Computed properties of MgLaNO (Pca21)

The starting structure is a calculated one from the Open Quantum Materials Database.

The geometry is from HSE06 (our DFT code, 420 eV cutoff) under symmetry constraints. Values from r2SCAN (our DFT code) and the machine-learned potential SevenNet-l3i5 follow a separate relaxation.

Computing times, on virtual CPUs of a shared Intel Xeon server
Method | k-points | One run
HSE06 (our DFT code) | 5×3×5 | 2.9 min on 4 CPUs
r2SCAN (our DFT code) | 5×3×5 | 98 s on 2 CPUs
r2SCAN+D3(BJ)-ATM (our DFT code) | 5×3×5 | 1.9 min on 1 CPU
HISS (our DFT code) | 3×2×3 | 3.2 min on 1 CPU
G0W0@PBEsol (VASP) | 3×2×4 | not given
SevenNet-l3i5 | n/a | under 1 s on 1 CPU
One run is the wall time to compute the 16-atom cell from scratch, at fixed geometry with those k-points, plus any analysis of its bands, orbitals and charges, which differs between methods.

The crystal is orthorhombic (Pca21). Its primitive cell in fractional coordinates:
a, b, c = 5.769, 8.09, 5.371 Å; α, β, γ = 90°, 90°, 90°
N 0.0477 0.1479 0.465
N 0.9523 0.8521 0.965
N 0.4523 0.1479 0.965
N 0.5477 0.8521 0.465
O 0.1146 0.581 0.3739
O 0.8854 0.419 0.8739
O 0.3854 0.581 0.8739
O 0.6146 0.419 0.3739
Mg 0.0675 0.6028 0.0096
Mg 0.9325 0.3972 0.5096
Mg 0.4325 0.6028 0.5096
Mg 0.5675 0.3972 0.0096
La 0.0312 0.1522 0.9928
La 0.9688 0.8478 0.4928
La 0.4688 0.1522 0.4928
La 0.5312 0.8478 0.9928

La has 4 N at 2.43 to 2.84 and 1 O at 2.40 Å; Mg has 1 N at 2.14 and 3 O at 1.96 to 1.98 Å.

Property | HSE06 | r2SCAN | SevenNet-l3i5
Band gap (eV) | 2.54 | 1.83 | n/a
Formation energy (eV/atom) | −2.013 | −2.167 | −1.999
Volume per atom (Å³) | 15.67 | 15.71 | 16.02
Bulk modulus (GPa) | n/a | n/a | 98
Harmonic-mean hole mass (m_e) | n/a | 0.88 | n/a
Shear modulus (GPa) | n/a | n/a | 39

In HSE06 the gap is nearly direct.

At 0 K, PBEsol in our DFT code finds no imaginary vibration at the zone centre.